Relaxed structures: HfSiC2

One point defect at a time was put into HfSiC2: Hf vacancy; Li interstitial. The perfect cell has 32 atoms. Its lattice was held, and the atoms relaxed.

HfSiC2 (P-4m2), relaxed in SOGGA11 (VASP):
{"group": "P-4m2", "cell": {"a": 3.304, "c": 4.823}, "sites": [["C", "2g", 0, 0.5, 0.7125], ["Hf", "1b", 0.5, 0.5, 0], ["Si", "1d", 0, 0, 0.5]]}

A neutral Hf vacancy in HfSiC2 (P-4m2), 32-atom cell, relaxed in r2SCAN (our DFT code):
{"group": "Fmm2", "cell": {"a": 13.204, "b": 13.204, "c": 9.592}, "sites": [["C", "8c", 0, 0.0612, 0.1648], ["C", "8c", 0, 0.1587, 0.6134], ["C", "8d", 0.0615, 0, 0.7983], ["C", "8d", 0.1439, 0, 0.3951], ["C", "16e", 0.1228, 0.2466, 0.8593], ["C", "16e", 0.2466, 0.1213, 0.1459], ["Hf", "4a", 0, 0, 0.5281], ["Hf", "8b", 0.25, 0.25, 0.0027], ["Hf", "8c", 0, 0.2059, 0.9968], ["Hf", "8d", 0.2146, 0, 0.0053], ["Si", "16e", 0.1162, 0.1337, 0.7295], ["Si", "16e", 0.1292, 0.1161, 0.2729]]}

A neutral Hf vacancy in HfSiC2 (P-4m2), 32-atom cell, relaxed in PBEsol (our DFT code):
{"group": "Fmm2", "cell": {"a": 13.136, "b": 13.136, "c": 9.588}, "sites": [["C", "8c", 0, 0.0592, 0.1623], ["C", "8c", 0, 0.1594, 0.6125], ["C", "8d", 0.0601, 0, 0.7987], ["C", "8d", 0.1433, 0, 0.3956], ["C", "16e", 0.1226, 0.2465, 0.8597], ["C", "16e", 0.2467, 0.1211, 0.146], ["Hf", "4a", 0, 0, 0.5288], ["Hf", "8b", 0.25, 0.25, 0.003], ["Hf", "8c", 0, 0.204, 0.9977], ["Hf", "8d", 0.2138, 0, 0.0045], ["Si", "16e", 0.1164, 0.134, 0.7295], ["Si", "16e", 0.1297, 0.1167, 0.2731]]}

A neutral Hf vacancy in HfSiC2 (P-4m2), 32-atom cell, relaxed in SOGGA11 (VASP):
{"group": "Fmm2", "cell": {"a": 13.215, "b": 13.215, "c": 9.646}, "sites": [["C", "8c", 0, 0.0594, 0.1668], ["C", "8c", 0, 0.1577, 0.6134], ["C", "8d", 0.0607, 0, 0.801], ["C", "8d", 0.1452, 0, 0.3935], ["C", "16e", 0.1224, 0.2461, 0.8579], ["C", "16e", 0.2462, 0.1212, 0.147], ["Hf", "4a", 0, 0, 0.5226], ["Hf", "8b", 0.25, 0.25, 0.0026], ["Hf", "8c", 0, 0.2046, 0.9974], ["Hf", "8d", 0.2117, 0, 0.0047], ["Si", "16e", 0.1167, 0.1337, 0.729], ["Si", "16e", 0.13, 0.1168, 0.2736]]}

A neutral Li interstitial in HfSiC2 (P-4m2), 32-atom cell, relaxed in r2SCAN (our DFT code):
{"group": "I-42m", "cell": {"a": 9.337, "c": 9.592}, "sites": [["C", "8i", 0.1225, 0.1225, 0.3906], ["C", "8i", 0.1278, 0.1278, 0.8962], ["C", "16j", 0.1244, 0.3748, 0.1078], ["Hf", "4d", 0, 0.5, 0.25], ["Hf", "4e", 0, 0, 0.2369], ["Hf", "8i", 0.2493, 0.2493, 0.2503], ["Li", "2b", 0, 0, 0.5], ["Si", "8f", 0, 0.2516, 0], ["Si", "8g", 0, 0.2578, 0.5]]}

A neutral Li interstitial in HfSiC2 (P-4m2), 32-atom cell, relaxed in PBEsol (our DFT code):
{"group": "I-42m", "cell": {"a": 9.289, "c": 9.588}, "sites": [["C", "8i", 0.1226, 0.1226, 0.3905], ["C", "8i", 0.1279, 0.1279, 0.8958], ["C", "16j", 0.1243, 0.3747, 0.1082], ["Hf", "4d", 0, 0.5, 0.25], ["Hf", "4e", 0, 0, 0.2374], ["Hf", "8i", 0.2492, 0.2492, 0.2504], ["Li", "2b", 0, 0, 0.5], ["Si", "8f", 0, 0.2514, 0], ["Si", "8g", 0, 0.2578, 0.5]]}

A neutral Li interstitial in HfSiC2 (P-4m2), 32-atom cell, relaxed in SOGGA11 (VASP):
{"group": "I-42m", "cell": {"a": 9.344, "c": 9.646}, "sites": [["C", "8i", 0.1233, 0.1233, 0.3908], ["C", "8i", 0.1281, 0.1281, 0.8986], ["C", "16j", 0.1239, 0.3748, 0.1061], ["Hf", "4d", 0, 0.5, 0.25], ["Hf", "4e", 0, 0, 0.2354], ["Hf", "8i", 0.25, 0.25, 0.7497], ["Li", "2b", 0, 0, 0.5], ["Si", "8f", 0, 0.2519, 0], ["Si", "8g", 0, 0.2586, 0.5]]}
